Relaxed structures from a DFT study of interstitial H in GaAs (F-43m)

They can include metastable forms and reference structures, such as a clean host or a free molecule. Learned potentials proposed many of the starting structures, and made any amorphous part.

A periodic cell (As27Ga27H, charge +1), relaxed in r2SCAN:
55
Lattice="-8.502 0 8.502 0 8.502 8.502 -8.502 8.502 0" pbc="T T T"
Ga -0.028 2.85 2.824
Ga -8.426 5.637 2.836
As -4.241 4.241 4.226
As -7.068 7.09 4.238
As -9.918 9.905 4.232
Ga -2.836 2.821 5.642
Ga -5.657 5.654 5.639
Ga -0.033 5.663 5.638
Ga -8.499 8.499 5.652
As -7.081 4.253 7.061
As -9.914 7.084 7.062
As -4.258 7.083 7.06
As -12.752 9.91 7.065
As -7.083 9.914 7.065
As -9.924 12.735 7.065
Ga -8.211 0.304 8.192
Ga -2.937 5.565 8.437
Ga -5.666 2.832 8.469
Ga -11.334 2.854 8.493
Ga -14.14 5.666 8.494
Ga -8.496 5.674 8.475
Ga -11.326 8.504 8.476
Ga -5.675 8.495 8.481
Ga -8.501 11.327 8.48
H -9.493 16.334 9.071
As -9.911 4.258 9.893
As -12.731 7.083 9.897
As -7.086 7.082 9.897
As -15.553 9.942 9.948
As -9.913 9.915 9.895
As -4.248 9.914 9.882
As -12.793 12.712 9.923
As -7.066 12.743 9.881
As -10.153 15.369 10.075
Ga -11.331 5.659 11.315
Ga -5.698 5.66 11.321
Ga -14.133 8.477 11.324
Ga -8.496 8.505 11.307
Ga -11.329 11.318 11.311
Ga -5.652 11.333 11.306
Ga -2.918 8.527 11.384
As -9.915 7.084 12.718
As -12.748 9.922 12.742
As -7.078 9.922 12.717
As -15.6 12.744 12.748
As -9.93 12.77 12.709
As -12.787 15.567 12.755
Ga -11.335 8.475 14.13
Ga -5.662 8.511 14.135
Ga -8.482 11.379 14.098
Ga -14.174 11.333 14.156
Ga -11.332 14.177 14.155
As -9.945 9.977 15.5
As -15.555 15.557 15.535
As -12.748 12.751 15.56

A periodic cell (As27Ga27H, charge -1), relaxed in r2SCAN:
55
Lattice="-8.502 0 8.502 0 8.502 8.502 -8.502 8.502 0" pbc="T T T"
Ga -8.136 8.121 0.362
H -7.205 7.12 1.3
As -4.283 4.283 4.221
As -7.113 7.118 4.233
As -9.953 9.937 4.221
Ga -2.865 2.861 5.64
Ga -5.701 5.705 5.644
Ga -8.531 8.524 5.649
As -7.113 4.268 7.05
As -9.945 7.1 7.061
As -4.265 7.115 7.054
As -12.784 9.937 7.053
As -7.106 9.941 7.061
As -9.945 12.781 7.061
Ga -5.687 2.879 8.473
Ga -8.526 5.678 8.479
Ga -2.886 5.682 8.484
Ga -11.358 8.524 8.477
Ga -5.686 8.519 8.48
Ga -8.528 11.354 8.479
As -9.955 4.268 9.893
As -12.774 7.117 9.892
As -7.109 7.1 9.897
As -9.945 9.94 9.901
As -15.563 10.019 9.942
As -4.274 9.953 9.889
As -12.768 12.754 9.909
As -7.115 12.771 9.89
As -10.037 15.561 9.958
Ga -8.533 2.876 11.317
Ga -11.361 5.705 11.305
Ga -5.695 5.675 11.312
Ga -14.182 8.546 11.326
Ga -8.525 8.519 11.321
Ga -2.902 8.521 11.321
Ga -5.704 11.362 11.302
Ga -8.53 14.195 11.314
Ga -11.348 11.355 11.353
As -9.951 7.114 12.742
As -7.117 9.953 12.732
As -15.6 12.752 12.74
As -12.772 15.586 12.733
As -12.735 9.919 12.772
As -9.909 12.739 12.772
Ga -8.521 5.68 14.121
Ga -5.682 8.521 14.101
Ga -11.273 8.581 14.235
Ga -8.57 11.278 14.227
Ga -14.155 11.353 14.159
Ga -11.354 14.149 14.153
As -15.545 15.558 15.467
As -12.732 12.736 15.598
As -9.759 9.776 15.748
Ga -11.279 11.275 16.938
Ga -14.191 14.192 16.976

A periodic cell (As27Ga27H, atomic moments summing to 0.6 μB), relaxed in r2SCAN:
55
Lattice="-8.502 0 8.502 0 8.502 8.502 -8.502 8.502 0" pbc="T T T"
Ga -2.897 0.047 2.861
As -4.25 4.265 4.218
As -7.097 7.088 4.22
As -9.913 9.936 4.22
Ga -2.825 2.856 5.638
Ga -5.675 5.673 5.637
Ga -8.509 8.508 5.639
As -12.746 9.929 7.041
As -7.082 4.248 7.054
As -9.92 7.087 7.051
As -4.258 7.088 7.06
As -7.092 9.929 7.058
As -9.914 12.78 7.059
Ga -8.313 0.144 8.291
Ga -5.669 2.822 8.466
Ga -2.92 5.6 8.46
Ga -8.494 5.677 8.466
Ga -11.332 8.518 8.461
Ga -5.675 8.508 8.474
Ga -8.509 11.35 8.475
H -9.18 16.111 9.2
As -9.921 4.27 9.885
As -12.752 7.103 9.883
As -7.079 7.087 9.893
As -9.916 9.925 9.889
As -4.258 9.937 9.883
As -15.569 9.953 9.894
As -12.791 12.705 9.891
As -7.094 12.779 9.884
As -10.246 15.288 10.207
Ga -8.507 2.854 11.296
Ga -11.339 5.686 11.302
Ga -5.662 5.664 11.303
Ga -14.181 8.504 11.298
Ga -8.491 8.517 11.305
Ga -11.342 11.327 11.312
Ga -5.675 11.358 11.297
Ga -8.5 14.097 11.39
As -9.919 7.102 12.718
As -12.766 9.913 12.729
As -7.07 9.926 12.724
As -15.594 12.762 12.724
As -12.75 15.579 12.725
As -9.917 12.697 12.77
Ga -8.501 5.694 14.133
Ga -11.338 8.503 14.142
Ga -5.63 8.497 14.107
Ga -14.177 11.344 14.141
Ga -11.331 14.161 14.138
Ga -8.495 11.316 14.153
As -9.933 9.938 15.545
As -15.524 15.606 15.489
As -12.761 12.76 15.562
Ga -11.335 11.353 16.975
Ga -14.172 14.196 16.969

A periodic cell (As27Ga27H, charge +1), relaxed in r2SCAN:
55
Lattice="-8.502 0 8.502 0 8.502 8.502 -8.502 8.502 0" pbc="T T T"
As -4.235 4.216 4.202
As -7.062 7.051 4.201
As -9.903 9.881 4.205
Ga -11.031 5.955 5.326
Ga -2.816 2.805 5.613
Ga -5.646 5.638 5.614
Ga -8.475 8.473 5.611
Ga -5.737 11.217 5.575
As -7.053 4.218 7.037
As -4.236 7.05 7.036
As -12.733 9.895 7.034
As -9.905 12.717 7.035
As -9.866 7.084 7.086
As -7.098 9.856 7.058
Ga -2.815 5.638 8.444
Ga -8.463 5.603 8.463
Ga -5.657 8.446 8.453
Ga -11.342 8.493 8.465
Ga -2.762 11.228 8.522
Ga -14.155 11.295 8.454
Ga -8.507 11.303 8.457
Ga -5.706 14.169 8.504
As -9.897 4.215 9.883
As -12.729 7.046 9.872
As -7.078 7.05 9.882
As -15.566 9.877 9.867
As -9.914 9.893 9.885
As -4.256 9.866 9.884
As -12.737 12.72 9.856
As -7.079 12.707 9.881
As -9.901 15.552 9.863
Ga -11.323 5.63 11.293
Ga -5.663 5.602 11.266
Ga -14.15 8.466 11.282
Ga -8.498 8.47 11.294
Ga -2.807 8.483 11.266
Ga -16.984 11.285 11.284
Ga -11.349 11.311 11.281
Ga -5.656 11.303 11.303
Ga -8.461 14.147 11.262
As -9.906 7.049 12.705
As -12.735 9.877 12.706
As -7.081 9.888 12.708
As -15.583 12.716 12.703
As -9.862 12.706 12.668
As -12.785 15.595 12.658
Ga -8.497 5.63 14.121
Ga -11.323 8.462 14.124
Ga -5.663 8.494 14.141
Ga -8.473 11.308 14.145
H -12.103 13.321 14.808
As -9.896 9.876 15.535
As -15.572 15.548 15.528
As -12.93 12.482 15.727
Ga -16.98 16.965 16.953

A periodic cell (As27Ga27H, charge +1), relaxed in r2SCAN:
55
Lattice="-8.502 0 8.502 0 8.502 8.502 -8.502 8.502 0" pbc="T T T"
Ga -2.816 2.806 0.011
Ga -8.501 8.487 0.017
Ga -8.499 5.66 2.839
Ga -11.324 8.483 2.843
Ga -5.68 8.498 2.875
Ga -8.484 11.309 2.855
As -4.228 4.23 4.237
As -7.061 7.053 4.258
As -9.909 9.892 4.264
Ga -8.425 8.524 5.638
Ga -5.627 5.646 5.667
Ga -2.827 8.487 5.684
Ga -11.302 11.341 5.661
Ga -5.67 11.32 5.692
Ga -8.495 14.148 5.674
As -9.671 6.827 6.932
As -12.766 9.925 7.04
As -7.022 4.184 7.067
As -4.237 7.065 7.096
As -7.073 9.904 7.122
As -9.916 12.747 7.095
H -10.403 7.694 7.975
Ga -5.646 8.478 8.514
Ga -14.153 11.313 8.525
Ga -8.497 11.347 8.501
Ga -11.329 14.159 8.517
Ga -5.689 14.157 8.498
Ga -8.37 5.531 8.557
Ga -11.618 8.791 8.794
As -9.895 4.214 9.929
As -7.058 7.058 9.934
As -15.577 9.896 9.93
As -4.235 9.898 9.93
As -12.739 12.735 9.933
As -7.08 12.741 9.934
As -9.913 15.57 9.932
As -12.788 7.051 9.968
As -9.881 9.953 9.989
Ga -11.294 5.651 11.343
Ga -5.654 11.318 11.33
Ga -8.49 8.454 11.356
Ga -11.342 11.354 11.393
Ga -14.159 14.139 11.356
As -7.074 9.899 12.745
As -9.911 7.067 12.771
As -12.748 9.905 12.783
As -15.578 12.73 12.771
As -9.894 12.74 12.78
As -12.745 15.571 12.762
Ga -8.491 11.295 14.177
Ga -11.39 14.103 14.154
Ga -14.192 16.961 14.165
As -9.908 9.897 15.598
As -12.756 12.726 15.622
As -15.597 15.572 15.596

A periodic cell (As27Ga27H, atomic moments summing to 0.6 μB), relaxed in r2SCAN:
55
Lattice="-8.502 0 8.502 0 8.502 8.502 -8.502 8.502 0" pbc="T T T"
Ga -5.688 5.698 0.01
Ga -2.84 0.025 2.827
Ga -5.678 2.864 2.84
Ga -2.846 5.694 2.847
Ga -8.523 5.697 2.86
As -7.074 7.122 4.239
As -9.932 9.968 4.23
As -4.27 4.286 4.261
Ga -8.454 8.615 5.615
Ga -5.676 0.028 5.663
Ga -8.512 2.864 5.68
Ga -2.844 2.87 5.662
Ga -5.692 5.696 5.685
H -8.791 6.118 5.924
As -9.755 6.945 6.918
As -7.06 4.237 7.11
As -4.255 7.108 7.089
As -12.729 9.919 7.072
As -7.071 9.969 7.098
As -9.921 12.779 7.083
Ga -8.508 0.025 8.506
Ga -11.343 2.859 8.501
Ga -2.837 5.69 8.504
Ga -11.31 8.485 8.477
Ga -5.667 8.526 8.5
Ga -14.145 11.323 8.499
Ga -8.503 11.376 8.51
Ga -8.46 5.64 8.561
As -9.934 4.272 9.934
As -12.74 7.102 9.904
As -7.078 7.114 9.929
As -15.58 9.934 9.919
As -9.909 9.923 9.895
As -4.26 9.95 9.923
As -12.748 12.761 9.914
As -7.098 12.79 9.938
As -9.925 15.611 9.923
Ga -8.494 2.862 11.324
Ga -5.666 5.678 11.326
Ga -14.152 8.509 11.317
Ga -8.503 8.531 11.34
Ga -11.334 11.326 11.313
As -12.755 9.936 12.745
As -9.943 12.741 12.735
As -15.588 12.778 12.75
As -12.769 15.614 12.739
As -9.922 7.114 12.755
As -7.094 9.95 12.759
Ga -11.403 14.144 14.126
Ga -8.507 5.695 14.167
Ga -11.344 8.528 14.172
Ga -14.167 11.363 14.16
As -9.927 9.941 15.593
As -12.778 12.775 15.6
As -15.594 15.615 15.585

A periodic cell (As27Ga27H, atomic moments summing to 0.6 μB), relaxed in r2SCAN:
55
Lattice="-8.502 0 8.502 0 8.502 8.502 -8.502 8.502 0" pbc="T T T"
Ga -2.831 0.042 2.846
Ga -5.656 2.873 2.84
Ga -8.496 5.726 2.848
As -4.252 4.298 4.263
As -7.084 7.138 4.27
As -9.91 9.959 4.259
Ga -5.65 0.028 5.674
Ga -8.496 2.877 5.68
Ga -2.83 2.874 5.665
Ga -11.319 5.702 5.678
Ga -5.67 5.715 5.681
Ga -8.499 8.557 5.692
As -7.077 4.288 7.096
As -9.913 7.119 7.092
As -4.258 7.139 7.097
As -12.75 9.965 7.086
As -7.078 9.986 7.093
As -9.927 12.827 7.067
Ga -8.496 0.043 8.51
Ga -11.332 2.88 8.51
Ga -5.66 2.876 8.512
Ga -14.137 5.729 8.501
Ga -8.492 5.71 8.514
Ga -2.84 5.726 8.509
Ga -11.357 8.524 8.487
Ga -5.682 8.555 8.515
Ga -8.444 11.49 8.459
H -8.778 9.053 8.779
As -9.778 9.886 9.807
As -9.91 4.289 9.927
As -12.747 7.137 9.946
As -7.069 7.114 9.94
As -15.582 9.961 9.928
As -4.245 9.958 9.925
As -12.735 12.786 9.924
As -7.045 12.834 9.939
As -9.916 15.633 9.928
Ga -8.494 2.879 11.347
Ga -11.33 5.704 11.343
Ga -5.655 5.696 11.339
Ga -11.31 11.367 11.335
Ga -8.464 8.52 11.388
Ga -14.171 8.553 11.354
As -12.733 9.968 12.746
As -9.93 7.134 12.766
As -7.062 9.964 12.777
As -15.571 12.789 12.76
As -9.905 12.794 12.758
As -12.738 15.611 12.758
Ga -8.489 5.724 14.157
Ga -11.341 8.555 14.185
Ga -14.147 11.365 14.163
As -9.913 9.961 15.599
As -12.743 12.791 15.587
As -15.578 15.628 15.593

A periodic cell (As27Ga27H, charge -1), relaxed in r2SCAN:
55
Lattice="-8.502 0 8.502 0 8.502 8.502 -8.502 8.502 0" pbc="T T T"
Ga -2.92 5.641 2.805
Ga -8.549 5.771 2.793
As -4.382 4.156 4.088
As -7.102 7.128 4.211
As -9.952 9.971 4.197
Ga -2.861 2.945 5.611
Ga -5.662 5.64 5.552
Ga -8.522 8.558 5.601
Ga -0.059 5.634 5.669
As -7.115 4.297 7.027
As -4.249 7.038 7.002
As -9.942 7.146 7.029
As -7.045 9.917 6.981
As -12.778 9.97 7.02
As -9.834 12.647 7.139
Ga -5.698 2.87 8.442
Ga -2.802 5.633 8.411
Ga -8.524 5.722 8.448
Ga -14.181 5.773 8.426
Ga -5.657 8.493 8.403
Ga -11.37 8.56 8.448
Ga -8.253 11.137 8.715
As -4.239 9.924 9.794
As -9.966 15.631 9.849
As -9.944 4.297 9.858
As -12.761 7.131 9.868
As -7.113 7.14 9.859
As -9.988 9.92 9.925
As -15.616 9.952 9.86
H -7.125 10.243 9.854
As -12.783 12.794 9.862
As -7.111 12.959 9.863
Ga -5.965 11.146 11.011
Ga -8.53 2.87 11.276
Ga -5.705 5.719 11.267
Ga -14.197 8.538 11.278
Ga -8.571 8.491 11.316
Ga -2.858 8.561 11.267
Ga -11.383 11.379 11.291
As -9.973 7.036 12.723
As -12.773 9.95 12.703
As -7.183 9.924 12.736
As -15.612 12.796 12.693
As -9.951 12.808 12.696
As -12.788 15.648 12.686
Ga -11.364 8.495 14.11
Ga -5.706 8.56 14.112
Ga -14.185 11.38 14.093
Ga -8.548 11.384 14.132
Ga -11.366 14.234 14.108
As -9.958 9.953 15.522
As -12.78 12.809 15.525
As -15.626 15.631 15.508
Ga -8.533 8.539 16.941
Ga -11.348 11.386 16.932

A periodic cell (As27Ga27H, charge -1), relaxed in r2SCAN:
55
Lattice="-8.502 0 8.502 0 8.502 8.502 -8.502 8.502 0" pbc="T T T"
Ga -5.679 2.822 2.858
Ga -8.52 5.665 2.856
Ga -2.881 5.661 2.879
Ga -11.311 8.539 2.933
Ga -5.682 8.466 2.865
As -9.822 10.047 4.129
As -4.271 4.232 4.296
As -7.118 7.085 4.289
Ga -8.597 8.562 5.618
Ga -11.296 11.26 5.624
Ga -8.518 2.836 5.693
Ga -5.702 5.655 5.693
Ga -2.859 8.492 5.702
Ga -5.682 11.313 5.729
Ga -8.543 14.163 5.748
As -7.111 4.248 7.115
As -9.94 7.103 7.071
As -4.276 7.069 7.12
As -12.753 9.917 7.066
As -7.118 9.886 7.103
As -9.963 12.725 7.114
Ga -8.559 5.679 8.512
Ga -11.361 8.496 8.494
Ga -5.697 8.498 8.537
Ga -14.186 11.312 8.512
Ga -8.519 11.322 8.518
Ga -2.868 11.317 8.534
Ga -11.351 14.151 8.539
Ga -5.686 14.155 8.528
Ga -8.53 16.966 8.528
As -10.011 4.286 9.916
As -12.762 7.075 9.941
As -7.128 7.089 9.936
As -15.555 9.825 9.892
As -9.944 9.902 9.938
As -12.766 12.73 9.933
As -7.105 12.737 9.946
As -4.263 9.893 9.955
As -9.955 15.582 9.959
H -7.083 4.177 10.051
Ga -8.11 3.219 10.975
Ga -5.763 5.591 11.321
Ga -8.526 8.499 11.363
Ga -11.354 11.33 11.353
As -12.795 15.571 12.721
As -9.938 7.07 12.791
As -12.776 9.909 12.78
As -7.105 9.909 12.782
As -9.944 12.749 12.779
As -15.59 12.774 12.901
Ga -11.377 14.195 14.17
Ga -14.166 16.98 14.174
As -9.934 9.909 15.619
As -12.757 12.749 15.61
As -15.601 15.581 15.614

A periodic cell (As64Ga64H, atomic moments summing to 0.6 μB), relaxed in r2SCAN:
129
Lattice="-11.336 0 11.336 0 11.336 11.336 -11.336 11.336 0" pbc="T T T"
Ga -5.669 2.839 2.83
Ga -8.504 5.677 2.827
Ga -2.913 0.021 2.912
Ga -11.332 8.412 2.926
As -4.251 4.255 4.249
As -7.085 7.089 4.248
As -9.926 9.922 4.248
As -12.745 12.756 4.247
Ga -8.492 2.839 5.652
Ga -2.831 2.839 5.665
Ga -5.669 5.671 5.666
Ga 0.001 5.668 5.668
Ga -8.505 8.502 5.665
Ga -11.34 11.333 5.673
Ga -5.672 11.332 5.67
Ga -8.504 14.168 5.667
As -7.081 4.252 7.081
As -9.92 7.081 7.081
As -4.25 7.088 7.083
As -12.756 9.915 7.085
As -7.089 9.914 7.086
As -15.583 12.753 7.074
As -9.921 12.755 7.085
As -12.753 15.591 7.085
Ga -8.45 0.009 8.449
Ga -5.651 2.84 8.49
Ga -11.326 2.855 8.476
Ga -8.496 5.673 8.495
Ga -2.828 5.677 8.501
Ga -11.335 8.499 8.499
Ga -5.669 8.5 8.502
Ga -14.171 11.338 8.497
Ga -8.503 11.335 8.501
Ga -11.338 14.172 8.501
Ga -5.669 14.168 8.502
Ga -8.503 17.006 8.501
As -9.91 4.256 9.91
As -12.753 7.085 9.916
As -7.081 7.08 9.919
As -15.587 9.92 9.913
As -9.918 9.916 9.917
As -4.252 9.921 9.922
As -18.408 12.765 9.903
As -12.753 12.753 9.917
As -7.087 12.754 9.92
As -15.581 15.591 9.914
As -9.921 15.59 9.918
As -12.745 18.434 9.922
Ga -11.125 0.166 11.135
Ga -14.156 2.838 11.336
Ga -8.47 2.862 11.325
Ga -11.329 5.671 11.327
Ga -2.926 8.414 11.327
Ga -19.831 8.518 11.33
Ga -14.17 8.505 11.332
Ga -8.499 8.498 11.333
Ga -16.999 11.344 11.324
Ga -11.334 11.336 11.333
Ga -5.675 11.333 11.339
Ga -14.169 14.171 11.332
Ga -8.504 14.172 11.336
Ga -17.025 16.972 11.335
Ga -11.34 17.003 11.338
Ga -5.67 17.003 11.334
H -12.031 21.812 12.072
As -12.751 4.264 12.749
As -15.588 7.088 12.748
As -18.412 9.925 12.746
As -21.203 12.806 12.745
As -4.25 12.755 12.745
As -9.926 18.433 12.744
As -9.917 7.085 12.752
As -12.752 9.921 12.751
As -7.086 9.915 12.755
As -15.587 12.757 12.75
As -9.917 12.753 12.753
As -18.42 15.585 12.757
As -12.755 15.586 12.754
As -7.088 15.591 12.753
As -15.641 18.361 12.763
As -13.086 20.931 13.081
Ga -11.337 2.841 14.153
Ga -14.173 5.675 14.17
Ga -8.505 5.663 14.169
Ga -17.003 8.504 14.168
Ga -11.334 8.504 14.168
Ga -19.838 11.333 14.156
Ga -14.169 11.339 14.167
Ga -8.497 11.338 14.171
Ga -17.011 14.162 14.171
Ga -11.334 14.171 14.169
Ga -14.179 16.986 14.179
Ga -17.012 19.828 14.174
As -12.751 7.088 15.586
As -15.588 9.924 15.584
As -9.915 9.92 15.585
As -18.428 12.744 15.588
As -12.752 12.756 15.586
As -7.076 12.752 15.585
As -21.26 15.583 15.586
As -15.596 15.571 15.595
As -9.915 15.59 15.582
As -18.429 18.413 15.59
As -12.762 18.357 15.644
As -15.625 21.241 15.625
Ga -14.172 8.504 16.999
Ga -8.501 8.501 17.004
Ga -11.326 11.344 16.998
Ga -14.173 14.161 17.01
Ga -17.007 17 17.006
Ga -11.334 16.969 17.029
Ga -14.174 19.826 17.013
Ga -17.013 22.664 17.014
As -12.749 9.924 18.408
As -15.589 12.744 18.428
As -9.905 12.763 18.408
As -18.424 15.585 18.423
As -12.76 15.58 18.424
As -21.257 18.422 18.421
As -15.591 18.412 18.43
As -18.405 21.251 18.404
Ga -11.332 8.519 19.827
Ga -14.158 11.331 19.836
Ga -14.17 16.997 19.841
Ga -17.006 19.837 19.836
As -12.746 12.795 21.21
As -21.174 21.263 21.171
As -15.587 15.582 21.259
As -18.423 18.421 21.257

A periodic cell (As64Ga64H, charge +1), relaxed in r2SCAN:
129
Lattice="-11.336 0 11.336 0 11.336 11.336 -11.336 11.336 0" pbc="T T T"
Ga -2.839 2.854 0.018
Ga -5.668 5.67 0.002
Ga -5.674 2.842 2.834
Ga -0.029 2.855 2.84
Ga -8.494 5.666 2.833
Ga -2.84 5.675 2.836
Ga -5.661 8.498 2.837
Ga -2.932 0.036 2.917
Ga -11.283 8.446 2.885
As -4.252 4.253 4.248
As -7.083 7.086 4.248
As -9.914 9.928 4.254
As -12.758 12.752 4.255
Ga -5.691 0.013 5.683
Ga -8.5 2.844 5.656
Ga -2.842 2.839 5.67
Ga -11.33 5.67 5.664
Ga -5.67 5.667 5.666
Ga -0.01 5.668 5.669
Ga -14.175 8.502 5.681
Ga -8.496 8.5 5.668
Ga -2.841 8.497 5.66
Ga -11.342 11.335 5.674
Ga -5.668 11.333 5.667
Ga -8.508 14.166 5.672
As -7.087 4.253 7.081
As -9.921 7.09 7.08
As -4.253 7.085 7.081
As -12.755 9.919 7.086
As -7.088 9.921 7.082
As -15.589 12.754 7.085
As -9.925 12.75 7.085
As -12.755 15.583 7.084
Ga -11.323 2.883 8.45
Ga -8.473 0.015 8.464
Ga -5.667 2.84 8.495
Ga -14.175 5.673 8.507
Ga -8.501 5.676 8.492
Ga -2.841 5.662 8.492
Ga -17.001 8.503 8.506
Ga -11.336 8.504 8.501
Ga -5.675 8.499 8.491
Ga -0.03 8.497 8.481
Ga -14.172 11.338 8.502
Ga -8.507 11.333 8.502
Ga -2.838 11.317 8.483
Ga -11.341 14.167 8.504
Ga -5.674 14.167 8.505
Ga -8.508 17 8.506
As -9.919 4.262 9.911
As -12.755 7.089 9.916
As -7.09 7.088 9.914
As -15.585 9.92 9.917
As -9.922 9.92 9.918
As -4.261 9.921 9.914
As -18.416 12.756 9.914
As -12.755 12.752 9.919
As -7.091 12.751 9.919
As -15.589 15.585 9.915
As -9.924 15.585 9.92
As -12.76 18.414 9.917
Ga -11.03 0.303 11.032
Ga -8.475 2.866 11.32
Ga -5.695 5.646 11.322
Ga -11.334 5.68 11.329
Ga -2.938 8.408 11.301
Ga -14.17 8.504 11.336
Ga -8.508 8.502 11.332
Ga -16.994 11.343 11.33
Ga -11.34 11.335 11.335
Ga -5.682 11.332 11.335
Ga -14.173 14.169 11.332
Ga -8.507 14.169 11.337
Ga -11.344 16.996 11.334
Ga -19.813 8.499 11.353
H -12.252 21.98 11.982
As -12.754 4.267 12.748
As -9.923 12.752 12.75
As -4.263 12.755 12.745
As -7.087 15.587 12.747
As -9.913 18.414 12.74
As -15.587 7.086 12.75
As -9.922 7.089 12.752
As -18.404 9.922 12.75
As -12.755 9.919 12.751
As -7.094 9.918 12.751
As -21.213 12.8 12.784
As -15.585 12.754 12.753
As -18.425 15.589 12.765
As -12.757 15.585 12.751
As -15.642 18.375 12.77
As -12.994 21.042 12.96
Ga -8.518 5.668 14.172
Ga -11.342 8.504 14.168
Ga -5.7 8.494 14.176
Ga -19.813 11.318 14.174
Ga -14.17 11.334 14.167
Ga -8.508 11.338 14.167
Ga -17.002 14.164 14.17
Ga -11.337 14.17 14.165
Ga -14.177 16.988 14.17
As -12.756 7.086 15.585
As -15.588 9.92 15.585
As -9.923 9.92 15.582
As -18.422 12.754 15.59
As -12.756 12.755 15.581
As -7.09 12.756 15.58
As -21.262 15.582 15.593
As -15.594 15.582 15.592
As -9.921 15.591 15.577
As -18.439 18.412 15.596
As -12.768 18.408 15.597
As -15.636 21.237 15.625
Ga -8.519 8.501 17.004
Ga -11.336 11.342 16.991
Ga -14.174 14.163 17
Ga -17.011 17.001 17.006
As -12.756 9.922 18.404
As -15.591 12.752 18.423
As -9.917 12.76 18.405
As -18.426 15.585 18.423
As -12.769 15.608 18.399
As -21.262 18.416 18.426
As -15.593 18.417 18.422
As -18.42 21.242 18.414
As -12.775 12.813 21.196
As -21.209 21.223 21.204
As -15.591 15.586 21.254
As -18.421 18.419 21.252

A periodic cell (As64Ga64H, charge -1), relaxed in r2SCAN:
129
Lattice="-11.336 0 11.336 0 11.336 11.336 -11.336 11.336 0" pbc="T T T"
Ga -10.945 10.942 0.391
H -9.981 9.978 1.355
As -7.092 7.094 4.244
As -12.754 12.753 4.248
As -4.253 4.254 4.251
As -9.922 9.925 4.255
Ga -2.832 2.834 5.665
Ga -5.674 5.676 5.662
Ga -8.51 8.513 5.667
Ga -11.334 11.334 5.669
As -7.085 4.254 7.083
As -9.92 7.088 7.085
As -4.252 7.085 7.084
As -12.755 9.919 7.083
As -7.084 9.921 7.087
As -15.586 12.754 7.085
As -9.919 12.756 7.084
As -12.753 15.588 7.086
Ga -5.671 2.834 8.504
Ga -8.507 5.67 8.501
Ga -2.831 5.673 8.505
Ga -11.339 8.501 8.503
Ga -5.666 8.509 8.502
Ga -14.17 11.334 8.502
Ga -8.5 11.34 8.503
Ga -11.333 14.172 8.502
As -9.925 4.25 9.904
As -12.749 7.08 9.923
As -7.083 7.086 9.919
As -15.588 9.919 9.917
As -9.917 9.918 9.919
As -4.249 9.93 9.906
As -7.079 12.75 9.923
As -18.423 12.754 9.918
As -12.752 12.753 9.92
As -15.585 15.588 9.919
As -9.917 15.588 9.918
As -12.751 18.425 9.921
Ga -8.493 2.865 11.326
Ga -11.332 5.657 11.341
Ga -14.169 8.501 11.333
Ga -8.501 8.501 11.339
Ga -2.869 8.492 11.327
Ga -17.003 11.334 11.338
Ga -11.335 11.335 11.337
Ga -5.658 11.333 11.342
Ga -14.17 14.172 11.339
Ga -8.499 14.17 11.334
Ga -17.003 17.003 11.341
Ga -11.333 17.002 11.339
As -12.768 4.25 12.746
As -18.416 9.924 12.75
As -4.248 12.771 12.744
As -9.922 18.416 12.749
As -15.586 7.087 12.752
As -9.917 7.082 12.755
As -12.752 9.918 12.754
As -7.082 9.917 12.756
As -21.21 12.848 12.797
As -15.587 12.756 12.753
As -9.918 12.754 12.754
As -18.407 15.589 12.756
As -12.754 15.588 12.755
As -7.085 15.589 12.751
As -15.59 18.406 12.759
As -12.858 21.214 12.794
Ga -11.346 2.865 14.178
Ga -14.17 5.67 14.165
Ga -17.004 8.512 14.162
Ga -11.333 8.501 14.172
Ga -19.843 11.349 14.164
Ga -14.169 11.34 14.172
Ga -8.501 11.335 14.172
Ga -2.87 11.347 14.181
Ga -17.003 14.164 14.185
Ga -11.338 14.17 14.173
Ga -5.668 14.172 14.164
Ga -19.835 16.998 14.172
Ga -14.161 17.005 14.188
Ga -8.51 17.006 14.162
Ga -17.002 19.834 14.174
Ga -11.343 19.855 14.153
As -12.752 7.086 15.589
As -15.584 9.922 15.587
As -9.916 9.917 15.59
As -18.399 12.739 15.609
As -12.749 12.75 15.593
As -7.084 12.754 15.588
As -21.251 15.589 15.6
As -15.58 15.582 15.594
As -9.921 15.589 15.587
As -18.418 18.415 15.59
As -12.734 18.407 15.603
As -15.591 21.249 15.601
Ga -14.17 8.509 17.006
Ga -16.979 11.343 17.029
Ga -11.33 11.333 17.015
Ga -19.823 14.164 17.005
Ga -14.165 14.167 17.02
Ga -8.508 14.173 17.004
Ga -22.667 17.003 17.005
Ga -16.998 16.998 17.01
Ga -11.344 16.984 17.027
Ga -19.834 19.834 17.006
Ga -14.162 19.821 17.004
Ga -17.003 22.667 17.005
As -12.766 9.929 18.423
As -9.927 12.771 18.424
As -18.414 15.581 18.427
As -12.741 15.559 18.45
As -21.248 18.406 18.417
As -15.58 18.415 18.427
As -18.406 21.249 18.417
As -15.557 12.744 18.451
Ga -11.345 8.492 19.803
Ga -8.491 11.347 19.802
Ga -16.988 14.166 19.843
Ga -19.82 17.005 19.846
Ga -14.165 16.989 19.843
Ga -17.004 19.821 19.846
Ga -14.102 11.388 19.906
Ga -11.387 14.103 19.908
As -21.214 21.215 21.15
As -15.558 15.559 21.266
As -18.405 18.407 21.273
As -12.609 12.608 21.397
Ga -14.1 14.103 22.62
Ga -16.981 16.984 22.663
Ga -19.854 19.855 22.664
